Relaxed structures: TiSn3S6Se2

One point defect at a time was put into TiSn3S6Se2: S vacancy (site 4 of 6); Sn vacancy (site 3 of 3). The perfect cell has 36 atoms. Its lattice was held, and the atoms relaxed.

TiSn3S6Se2 (P3m1), relaxed in r2SCAN+rVV10:
{"group": "P3m1", "cell": {"a": 3.651, "c": 23.997}, "sites": [["S", "1a", 0, 0, 0.7603], ["S", "1a", 0, 0, 0.9934], ["S", "1b", "1/3", "2/3", 0.3749], ["S", "1b", "1/3", "2/3", 0.869], ["S", "1c", "2/3", "1/3", 0.1158], ["S", "1c", "2/3", "1/3", 0.6331], ["Se", "1a", 0, 0, 0.2456], ["Se", "1a", 0, 0, 0.5039], ["Sn", "1b", "1/3", "2/3", 0.0545], ["Sn", "1b", "1/3", "2/3", 0.5716], ["Sn", "1c", "2/3", "1/3", 0.3134], ["Ti", "1c", "2/3", "1/3", 0.8146]]}

A neutral S vacancy (site 4 of 6) in TiSn3S6Se2 (P3m1), 36-atom cell, spin-polarized, relaxed in r2SCAN+D3(BJ):
{"group": "P31m", "cell": {"a": 6.317, "c": 23.899}, "sites": [["S", "1a", 0, 0, 0.3753], ["S", "2b", "1/3", "2/3", 0.3753], ["S", "2b", "1/3", "2/3", 0.8697], ["S", "3c", 0, 0.3342, 0.6341], ["S", "3c", 0, 0.3351, 0.1156], ["S", "3c", 0, 0.6691, 0.9928], ["S", "3c", 0, 0.7051, 0.7627], ["Se", "3c", 0, 0.6667, 0.2456], ["Se", "3c", 0, 0.6673, 0.5044], ["Sn", "1a", 0, 0, 0.0552], ["Sn", "1a", 0, 0, 0.5726], ["Sn", "2b", "1/3", "2/3", 0.0538], ["Sn", "2b", "1/3", "2/3", 0.5722], ["Sn", "3c", 0, 0.3333, 0.3135], ["Ti", "3c", 0, 0.3966, 0.8099]]}

A neutral S vacancy (site 4 of 6) in TiSn3S6Se2 (P3m1), 36-atom cell, spin-polarized, relaxed in rVV10:
{"group": "P31m", "cell": {"a": 6.446, "c": 23.626}, "sites": [["S", "1a", 0, 0, 0.3776], ["S", "2b", "1/3", "2/3", 0.3776], ["S", "2b", "1/3", "2/3", 0.8702], ["S", "3c", 0, 0.3346, 0.6361], ["S", "3c", 0, 0.3355, 0.118], ["S", "3c", 0, 0.6698, 0.9908], ["S", "3c", 0, 0.7067, 0.7627], ["Se", "3c", 0, 0.6668, 0.243], ["Se", "3c", 0, 0.6675, 0.5017], ["Sn", "1a", 0, 0, 0.0556], ["Sn", "1a", 0, 0, 0.5726], ["Sn", "2b", "1/3", "2/3", 0.054], ["Sn", "2b", "1/3", "2/3", 0.5719], ["Sn", "3c", 0, 0.3333, 0.3136], ["Ti", "3c", 0, 0.3991, 0.8099]]}

A neutral S vacancy (site 4 of 6) in TiSn3S6Se2 (P3m1), 36-atom cell, spin-polarized, relaxed in r2SCAN+rVV10:
{"group": "P31m", "cell": {"a": 6.323, "c": 23.997}, "sites": [["S", "1a", 0, 0, 0.3751], ["S", "2b", "1/3", "2/3", 0.375], ["S", "2b", "1/3", "2/3", 0.8696], ["S", "3c", 0, 0.3342, 0.6335], ["S", "3c", 0, 0.3351, 0.1158], ["S", "3c", 0, 0.6689, 0.9933], ["S", "3c", 0, 0.7048, 0.7628], ["Se", "3c", 0, 0.6667, 0.2457], ["Se", "3c", 0, 0.6672, 0.5043], ["Sn", "1a", 0, 0, 0.0555], ["Sn", "1a", 0, 0, 0.5722], ["Sn", "2b", "1/3", "2/3", 0.0542], ["Sn", "2b", "1/3", "2/3", 0.5718], ["Sn", "3c", 0, 0.3333, 0.3135], ["Ti", "3c", 0, 0.3965, 0.8099]]}

A neutral Sn vacancy (site 3 of 3) in TiSn3S6Se2 (P3m1), 36-atom cell, relaxed in r2SCAN+D3(BJ):
{"group": "P31m", "cell": {"a": 6.317, "c": 23.899}, "sites": [["S", "1a", 0, 0, 0.3683], ["S", "1a", 0, 0, 0.8699], ["S", "2b", "1/3", "2/3", 0.3702], ["S", "2b", "1/3", "2/3", 0.8695], ["S", "3c", 0, 0.3268, 0.6409], ["S", "3c", 0, 0.3332, 0.1133], ["S", "3c", 0, 0.6665, 0.9907], ["S", "3c", 0, 0.6677, 0.761], ["Se", "3c", 0, 0.6661, 0.24], ["Se", "3c", 0, 0.7735, 0.5035], ["Sn", "1a", 0, 0, 0.0519], ["Sn", "2b", "1/3", "2/3", 0.052], ["Sn", "2b", "1/3", "2/3", 0.5933], ["Sn", "3c", 0, 0.3341, 0.3079], ["Ti", "3c", 0, 0.3325, 0.8152]]}

A neutral Sn vacancy (site 3 of 3) in TiSn3S6Se2 (P3m1), 36-atom cell, relaxed in rVV10:
{"group": "P31m", "cell": {"a": 6.446, "c": 23.626}, "sites": [["S", "1a", 0, 0, 0.3691], ["S", "1a", 0, 0, 0.8709], ["S", "2b", "1/3", "2/3", 0.3723], ["S", "2b", "1/3", "2/3", 0.8699], ["S", "3c", 0, 0.3252, 0.6434], ["S", "3c", 0, 0.333, 0.1157], ["S", "3c", 0, 0.6663, 0.989], ["S", "3c", 0, 0.6684, 0.7606], ["Se", "3c", 0, 0.6657, 0.237], ["Se", "3c", 0, 0.7739, 0.5012], ["Sn", "1a", 0, 0, 0.0521], ["Sn", "2b", "1/3", "2/3", 0.0523], ["Sn", "2b", "1/3", "2/3", 0.5939], ["Sn", "3c", 0, 0.3346, 0.3075], ["Ti", "3c", 0, 0.3313, 0.8153]]}

A neutral Sn vacancy (site 3 of 3) in TiSn3S6Se2 (P3m1), 36-atom cell, relaxed in r2SCAN+rVV10:
{"group": "P31m", "cell": {"a": 6.323, "c": 23.997}, "sites": [["S", "1a", 0, 0, 0.3683], ["S", "1a", 0, 0, 0.8696], ["S", "2b", "1/3", "2/3", 0.3702], ["S", "2b", "1/3", "2/3", 0.8691], ["S", "3c", 0, 0.3268, 0.6406], ["S", "3c", 0, 0.3332, 0.1134], ["S", "3c", 0, 0.6666, 0.9911], ["S", "3c", 0, 0.6677, 0.7609], ["Se", "3c", 0, 0.6661, 0.2404], ["Se", "3c", 0, 0.7735, 0.5035], ["Sn", "1a", 0, 0, 0.0521], ["Sn", "2b", "1/3", "2/3", 0.0522], ["Sn", "2b", "1/3", "2/3", 0.5931], ["Sn", "3c", 0, 0.334, 0.3081], ["Ti", "3c", 0, 0.3325, 0.815]]}
